Computed properties of Cu3BrI2 (Cm)

This crystal was derived from Cu3BrI2 (Imm2; itself made from CuI by substitution) by rearranging the Br and I atoms into a pattern of space group Cm.

VASP relaxed the cell in PBE, with PBE PAW potentials (Cu, Br, I), a 500 eV cutoff, Gaussian smearing of 0.02 eV. That geometry also served for the hybrid HSEsol (VASP).

Computing times, on virtual CPUs of a shared server
Method | k-points | One run
PBE (VASP) | 4×4×4 | not given
r2SCAN (GPAW) | 4×4×4 | 21 min on 8 CPUs
HSEsol (VASP) | 2×2×2 | not given
One run is the wall time to compute the 12-atom cell from scratch, at fixed geometry with those k-points, plus any analysis of its bands, orbitals and charges, which differs between methods.

Spin-orbit coupling is left out of the properties listed below, though the crystal holds I. The formation energy's elemental references include the Br2 molecule and the I2 molecule.

Band gap (eV): PBE gives 0.80, HSEsol gives 2.19
Formation energy (eV/atom): PBE gives −0.268
Volume per atom (Å³): PBE gives 26.59

In PBE the gap is direct in this ordered cell; the valence edge is mainly Cu d and I p. Local-orbital vdW-DF in the program SIESTA disagrees on the formation energy, giving −0.477 eV/atom. Local-orbital PBE+D4 in the program CP2K has no result, as its relaxation didn't settle in 14 steps.

At 0 K, local-orbital vdW-DF in the program SIESTA finds no imaginary vibration at the zone centre. In PBE another ordering, of space group Cc, lies 3 meV/atom lower.

The crystal is monoclinic (Cm). Its primitive cell in POSCAR format:
Cu3BrI2
1.0
4.2132 0.0043 -5.9628
4.2255 0.0043 5.9715
-2.1063 -6.3378 -2.9858
Cu Br I
6 2 4
Direct
0.1152 0.7151 0.6827
0.6327 0.2176 0.6724
0.1152 0.3737 0.9999
0.6327 0.8865 0.0102
0.1159 0.0533 0.3413
0.6174 0.5506 0.3413
0.9975 0.0088 0.0091
0.9975 0.341 0.6735
0.4951 0.5049 0.0027
0.4951 0.8436 0.6799
0.9959 0.6737 0.3413
0.4955 0.1737 0.3413